Relaxed structures: IrCoPbO6

One point defect at a time was put into IrCoPbO6: Co interstitial; Cu interstitial; F interstitial. The perfect cell has 27 atoms. Its lattice was held, and the atoms relaxed.

A neutral Co interstitial in IrCoPbO6 (P312), 27-atom cell, spin-polarized, relaxed in r2SCAN:
{"group": "R32", "cell": {"a": 8.771, "c": 14.697}, "sites": [["Co", "3b", 0, 0, 0.5], ["Co", "9e", 0, 0.3279, 0.5], ["Ir", "9e", 0, 0.661, 0.5], ["O", "18f", 0.0779, 0.5283, 0.5718], ["O", "18f", 0.0795, 0.5371, 0.9017], ["O", "18f", 0.1046, 0.215, 0.5666], ["Pb", "3a", 0, 0, 0], ["Pb", "6c", 0, 0, 0.3103]]}

A neutral Co interstitial in IrCoPbO6 (P312), 27-atom cell, spin-polarized, relaxed in PBEsol (doubtful):
{"group": "R32", "cell": {"a": 8.775, "c": 14.843}, "sites": [["Co", "3b", 0, 0, 0.5], ["Co", "9e", 0, 0.3287, 0.5], ["Ir", "9e", 0, 0.6606, 0.5], ["O", "18f", 0.0744, 0.5256, 0.5709], ["O", "18f", 0.0761, 0.5347, 0.9002], ["O", "18f", 0.1048, 0.2153, 0.5646], ["Pb", "3a", 0, 0, 0], ["Pb", "6c", 0, 0, 0.3106]]}

A neutral Cu interstitial in IrCoPbO6 (P312), 27-atom cell, spin-polarized, relaxed in r2SCAN:
{"group": "R32", "cell": {"a": 8.771, "c": 14.697}, "sites": [["Co", "3b", 0, 0, 0.5], ["Co", "6c", 0, 0, 0.1752], ["Cu", "3a", 0, 0, 0], ["Ir", "9e", 0, 0.3341, 0.5], ["O", "18f", 0.0689, 0.2019, 0.2429], ["O", "18f", 0.0845, 0.206, 0.5698], ["O", "18f", 0.0963, 0.1997, 0.9028], ["Pb", "9d", 0, 0.647, 0]]}

A neutral Cu interstitial in IrCoPbO6 (P312), 27-atom cell, spin-polarized, relaxed in PBEsol (doubtful):
{"group": "R32", "cell": {"a": 8.775, "c": 14.843}, "sites": [["Co", "3b", 0, 0, 0.5], ["Co", "6c", 0, 0, 0.1753], ["Cu", "3a", 0, 0, 0], ["Ir", "9e", 0, 0.3341, 0.5], ["O", "18f", 0.0643, 0.1989, 0.242], ["O", "18f", 0.0809, 0.2036, 0.5689], ["O", "18f", 0.0928, 0.1981, 0.9006], ["Pb", "9d", 0, 0.6481, 0]]}

A neutral F interstitial in IrCoPbO6 (P312), 27-atom cell, relaxed in r2SCAN:
{"group": "R32", "cell": {"a": 8.771, "c": 14.697}, "sites": [["Co", "9e", 0, 0.3334, 0.5], ["F", "3b", 0, 0, 0.5], ["Ir", "9e", 0, 0.6638, 0.5], ["O", "18f", 0.0553, 0.5264, 0.2413], ["O", "18f", 0.0732, 0.5332, 0.9054], ["O", "18f", 0.0794, 0.5335, 0.5703], ["Pb", "3a", 0, 0, 0], ["Pb", "6c", 0, 0, 0.3439]]}

A neutral F interstitial in IrCoPbO6 (P312), 27-atom cell, relaxed in PBEsol:
{"group": "R32", "cell": {"a": 8.775, "c": 14.843}, "sites": [["Co", "9e", 0, 0.3335, 0.5], ["F", "3b", 0, 0, 0.5], ["Ir", "9e", 0, 0.6636, 0.5], ["O", "18f", 0.0553, 0.5252, 0.2399], ["O", "18f", 0.0727, 0.5324, 0.9043], ["O", "18f", 0.0779, 0.5323, 0.5697], ["Pb", "3a", 0, 0, 0], ["Pb", "6c", 0, 0, 0.3448]]}
